Relaxed structures: Co4PtNiAl2

One point defect at a time was put into Co4PtNiAl2: Co-on-Al antisite; Co vacancy (next to 4 Al, 4 Co, 3 Ni and 1 Pt). The perfect cell has 32 atoms. Its lattice was held, and the atoms relaxed.

A neutral Co-on-Al antisite in Co4PtNiAl2 (C2/m), 32-atom cell, spin-polarized, relaxed in PBEsol:
32
Lattice="0 7.1703 0 3.1847 -3.5851 -6.3542 -8.1303 0 -0.1078" pbc="T T T"
Pt -0.873 0 -6.406
Co -3.324 0 -5.62
Co -3.316 3.585 -5.567
Co 0.752 -1.796 -5.51
Co 0.752 1.796 -5.51
Al -1.725 -1.794 -4.776
Al -1.725 1.794 -4.776
Al 2.356 3.585 -4.753
Al 2.331 0 -4.712
Co -4.116 -1.79 -3.993
Co -4.116 1.79 -3.993
Co -0.058 0 -3.92
Co -0.006 3.585 -3.923
Ni -2.482 0 -3.236
Ni 1.582 1.817 -3.161
Ni -2.468 3.585 -3.229
Ni 1.582 5.354 -3.161
Co -4.906 0 -2.515
Co -0.804 1.818 -2.451
Co -4.946 3.585 -2.523
Co -0.804 5.352 -2.451
Co -7.286 3.585 -1.754
Al -7.278 0 -1.723
Al -3.219 1.798 -1.681
Al -3.219 5.372 -1.681
Co -5.726 1.824 -0.959
Co -5.726 5.346 -0.959
Co -1.622 0 -0.91
Co -1.598 3.585 -0.895
Pt -4.069 0 -0.057
Pt 0.003 1.811 -0.008
Pt 0.003 5.359 -0.008

A neutral Co vacancy (next to 4 Al, 4 Co, 3 Ni and 1 Pt) in Co4PtNiAl2 (C2/m), 32-atom cell, spin-polarized, relaxed in PBEsol:
31
Lattice="0 7.1703 0 3.1847 -3.5851 -6.3542 -8.1303 0 -0.1078" pbc="T T T"
Pt -4.934 -1.79 -6.457
Pt -4.934 1.79 -6.457
Pt -0.864 3.585 -6.387
Co -3.298 0 -5.59
Co 0.756 -1.768 -5.52
Co 0.756 1.768 -5.52
Co -3.313 3.585 -5.547
Al -1.694 -1.827 -4.765
Al -1.694 1.827 -4.765
Al 2.366 0 -4.732
Al 2.253 3.585 -4.707
Co -4.109 -1.792 -3.996
Co -4.109 1.792 -3.996
Co -0.048 0 -3.947
Ni -6.518 -1.741 -3.282
Ni -6.518 1.741 -3.282
Ni -2.476 0 -3.245
Ni -2.504 3.585 -3.207
Co -4.884 0 -2.498
Co -0.837 1.776 -2.462
Co -4.932 3.585 -2.535
Co -0.837 5.394 -2.462
Al -7.289 0 -1.718
Al -3.222 1.792 -1.68
Al 0.798 3.585 -1.74
Al -3.222 5.378 -1.68
Co -1.628 0 -0.88
Co -5.701 1.801 -0.945
Co -1.618 3.585 -0.907
Co -5.701 5.369 -0.945
Pt -4.073 3.585 -0.065
